Relaxed structures: MoGeSi

Films of MoGeSi were cut with (100) or (110) faces. Each has the bulk's composition, and bare surfaces. The in-plane lattice was held at the bulk's, and all atoms relaxed.

The (100) surface of MoGeSi (I4mm), 11.5 Å film, relaxed in PBE:
21
Lattice="8.0814 0 0 0 3.2768 0 0 0 22.8305" pbc="T T F"
Ge 1.415 1.638 6.419
Si 6.667 1.638 6.601
Mo 4.033 1.638 6.692
Si 2.698 0 8.073
Ge 5.381 0 8.155
Mo 8.06 0 8.153
Ge 1.352 1.638 9.762
Mo 4.016 1.638 9.811
Si 6.784 1.638 9.775
Si 2.729 0 11.415
Ge 5.379 0 11.415
Mo 8.058 0 11.415
Mo 4.016 1.638 13.02
Ge 1.352 1.638 13.069
Si 6.784 1.638 13.055
Ge 5.381 0 14.675
Mo 8.06 0 14.677
Si 2.698 0 14.758
Mo 4.033 1.638 16.139
Si 6.667 1.638 16.23
Ge 1.415 1.638 16.412
